Relaxed structures: HfPdSi

One point defect at a time was put into HfPdSi: Pd vacancy; Hf vacancy; Pd-on-Hf antisite. The perfect cell has 24 atoms. Its lattice was held, and the atoms relaxed.

A neutral Pd vacancy in HfPdSi (Pnma), 24-atom cell, relaxed in PBE (VASP):
23
Lattice="-6.6046 3.8828 0 6.6046 3.8828 0 0 -3.8828 -7.6072" pbc="T T T"
Pd -2.358 0.945 -7.129
Pd 4.246 0.996 -7.129
Si -4.901 0.98 -6.666
Si 1.703 0.961 -6.666
Hf -0.211 -0.971 -6.226
Hf -0.203 2.912 -6.236
Hf -3.44 2.912 -5.175
Hf 3.127 2.912 -5.179
Si 5.051 0.895 -4.7
Si -1.553 1.046 -4.7
Pd 0.944 0.975 -4.27
Pd 0.944 4.849 -4.27
Pd -0.95 -0.971 -3.326
Si -4.985 2.912 -2.877
Si 1.555 2.912 -2.877
Hf -3.124 0.96 -2.426
Hf 3.48 0.982 -2.426
Hf 0.173 0.991 -1.389
Hf 0.173 4.833 -1.389
Si -1.705 2.912 -1.031
Si 4.895 2.912 -0.929
Pd -4.285 2.912 -0.47
Pd 2.369 2.912 -0.465

A neutral Hf vacancy in HfPdSi (Pnma), 24-atom cell, relaxed in PBE (VASP):
23
Lattice="-6.6046 3.8828 0 6.6046 3.8828 0 0 -3.8828 -7.6072" pbc="T T T"
Pd 4.287 0.971 -7.153
Pd -2.32 0.971 -7.143
Si -4.888 0.971 -6.663
Si 1.765 0.971 -6.649
Hf -0.187 -0.955 -6.257
Hf -0.187 2.896 -6.257
Hf -3.479 2.896 -5.143
Hf 3.126 2.928 -5.143
Si 5.014 0.971 -4.772
Si -1.575 0.971 -4.659
Pd 0.936 0.971 -4.282
Pd 1.036 4.854 -4.25
Pd -0.953 -1.009 -3.33
Pd -0.953 2.95 -3.33
Si -4.991 2.886 -2.847
Si 1.614 2.938 -2.847
Hf 3.474 0.971 -2.463
Hf 0.153 0.971 -1.386
Hf 0.192 4.854 -1.345
Si -1.788 2.89 -0.98
Si 4.816 2.934 -0.98
Pd -4.287 2.946 -0.482
Pd 2.317 2.879 -0.482

A neutral Pd-on-Hf antisite in HfPdSi (Pnma), 24-atom cell, relaxed in PBE (VASP):
24
Lattice="-6.6046 3.8828 0 6.6046 3.8828 0 0 -3.8828 -7.6072" pbc="T T T"
Pd -2.341 0.971 -7.11
Pd 4.272 0.971 -7.127
Si -4.886 0.971 -6.68
Si 1.741 0.971 -6.623
Hf -0.186 -0.97 -6.253
Hf -0.186 2.911 -6.253
Hf -3.48 2.91 -5.145
Hf 3.124 2.914 -5.145
Si 5.012 0.971 -4.759
Si -1.562 0.971 -4.668
Pd 0.927 0.971 -4.269
Pd 1.013 4.854 -4.268
Pd -0.938 -1.006 -3.32
Pd -0.938 2.948 -3.32
Si -4.99 2.887 -2.838
Si 1.615 2.937 -2.838
Pd -3.132 0.971 -2.634
Hf 3.48 0.971 -2.454
Hf 0.138 0.971 -1.384
Hf 0.203 4.854 -1.332
Si -1.772 2.901 -0.955
Si 4.833 2.924 -0.955
Pd -4.276 2.933 -0.48
Pd 2.329 2.891 -0.48
